Relaxed structures: GaAlN2

Hydrostatic pressure was applied to GaAlN2. The atoms and the lattice relaxed at each pressure.

GaAlN2 (P4/mmm), relaxed in LDA (Quantum ESPRESSO):
{"group": "P4/mmm", "cell": {"a": 2.904, "c": 4.111}, "sites": [["Al", "1c", 0.5, 0.5, 0], ["Ga", "1b", 0, 0, 0.5], ["N", "1a", 0, 0, 0], ["N", "1d", 0.5, 0.5, 0.5]]}

GaAlN2 (P4/mmm), at 5 GPa, relaxed in PBEsol (VASP):
{"group": "P4/mmm", "cell": {"a": 2.908, "c": 4.116}, "sites": [["Al", "1c", 0.5, 0.5, 0], ["Ga", "1b", 0, 0, 0.5], ["N", "1a", 0, 0, 0], ["N", "1d", 0.5, 0.5, 0.5]]}

GaAlN2 (P4/mmm), at 5 GPa, relaxed in LDA (Quantum ESPRESSO):
{"group": "P4/mmm", "cell": {"a": 2.887, "c": 4.087}, "sites": [["Al", "1c", 0.5, 0.5, 0], ["Ga", "1b", 0, 0, 0.5], ["N", "1a", 0, 0, 0], ["N", "1d", 0.5, 0.5, 0.5]]}

GaAlN2 (P4/mmm), at 10 GPa, relaxed in PBEsol (VASP):
{"group": "P4/mmm", "cell": {"a": 2.891, "c": 4.092}, "sites": [["Al", "1c", 0.5, 0.5, 0], ["Ga", "1b", 0, 0, 0.5], ["N", "1a", 0, 0, 0], ["N", "1d", 0.5, 0.5, 0.5]]}

GaAlN2 (P4/mmm), at 10 GPa, relaxed in LDA (Quantum ESPRESSO):
{"group": "P4/mmm", "cell": {"a": 2.871, "c": 4.064}, "sites": [["Al", "1c", 0.5, 0.5, 0], ["Ga", "1b", 0, 0, 0.5], ["N", "1a", 0, 0, 0], ["N", "1d", 0.5, 0.5, 0.5]]}

GaAlN2 (P4/mmm), at 20 GPa, relaxed in PBEsol (VASP):
{"group": "P4/mmm", "cell": {"a": 2.86, "c": 4.048}, "sites": [["Al", "1c", 0.5, 0.5, 0], ["Ga", "1b", 0, 0, 0.5], ["N", "1a", 0, 0, 0], ["N", "1d", 0.5, 0.5, 0.5]]}

GaAlN2 (P4/mmm), at 20 GPa, relaxed in LDA (Quantum ESPRESSO):
{"group": "P4/mmm", "cell": {"a": 2.842, "c": 4.022}, "sites": [["Al", "1c", 0.5, 0.5, 0], ["Ga", "1b", 0, 0, 0.5], ["N", "1a", 0, 0, 0], ["N", "1d", 0.5, 0.5, 0.5]]}
